Relaxed structures: InAl7N8

In InAl7N8, every In atom was replaced by Sc, Ga or Y. Each began in the structure of InAl7N8, and the atoms and the lattice relaxed within its symmetry.

ScAl7N8 (P3m1), relaxed in PBEsol (VASP):
{"group": "P3m1", "cell": {"a": 3.153, "c": 20.254}, "sites": [["Al", "1b", "1/3", "2/3", 0.0056], ["Al", "1b", "1/3", "2/3", 0.2499], ["Al", "1b", "1/3", "2/3", 0.4941], ["Al", "1c", "2/3", "1/3", 0.1277], ["Al", "1c", "2/3", "1/3", 0.372], ["Al", "1c", "2/3", "1/3", 0.616], ["Al", "1c", "2/3", "1/3", 0.8838], ["N", "1b", "1/3", "2/3", 0.0997], ["N", "1b", "1/3", "2/3", 0.344], ["N", "1b", "1/3", "2/3", 0.5882], ["N", "1b", "1/3", "2/3", 0.855], ["N", "1c", "2/3", "1/3", 0.2218], ["N", "1c", "2/3", "1/3", 0.4661], ["N", "1c", "2/3", "1/3", 0.7092], ["N", "1c", "2/3", "1/3", 0.9778], ["Sc", "1b", "1/3", "2/3", 0.7491]]}

YAl7N8 (P3m1), relaxed in PBEsol (VASP):
{"group": "P3m1", "cell": {"a": 3.176, "c": 20.593}, "sites": [["Al", "1b", "1/3", "2/3", 0.0108], ["Al", "1b", "1/3", "2/3", 0.25], ["Al", "1b", "1/3", "2/3", 0.4892], ["Al", "1c", "2/3", "1/3", 0.1304], ["Al", "1c", "2/3", "1/3", 0.3696], ["Al", "1c", "2/3", "1/3", 0.6086], ["Al", "1c", "2/3", "1/3", 0.8915], ["N", "1b", "1/3", "2/3", 0.1033], ["N", "1b", "1/3", "2/3", 0.3426], ["N", "1b", "1/3", "2/3", 0.5818], ["N", "1b", "1/3", "2/3", 0.8631], ["N", "1c", "2/3", "1/3", 0.2229], ["N", "1c", "2/3", "1/3", 0.4622], ["N", "1c", "2/3", "1/3", 0.7001], ["N", "1c", "2/3", "1/3", 0.984], ["Y", "1b", "1/3", "2/3", 0.7498]]}

GaAl7N8 (P3m1), held on the lattice of InAl7N8, relaxed in PBEsol (VASP):
{"group": "P3m1", "cell": {"a": 3.159, "c": 20.445}, "sites": [["Al", "1b", "1/3", "2/3", 0.0016], ["Al", "1b", "1/3", "2/3", 0.25], ["Al", "1b", "1/3", "2/3", 0.4984], ["Al", "1c", "2/3", "1/3", 0.1258], ["Al", "1c", "2/3", "1/3", 0.3742], ["Al", "1c", "2/3", "1/3", 0.6225], ["Al", "1c", "2/3", "1/3", 0.8773], ["Ga", "1b", "1/3", "2/3", 0.7504], ["N", "1b", "1/3", "2/3", 0.0961], ["N", "1b", "1/3", "2/3", 0.3445], ["N", "1b", "1/3", "2/3", 0.5929], ["N", "1b", "1/3", "2/3", 0.8481], ["N", "1c", "2/3", "1/3", 0.2203], ["N", "1c", "2/3", "1/3", 0.4687], ["N", "1c", "2/3", "1/3", 0.7171], ["N", "1c", "2/3", "1/3", 0.9719]]}
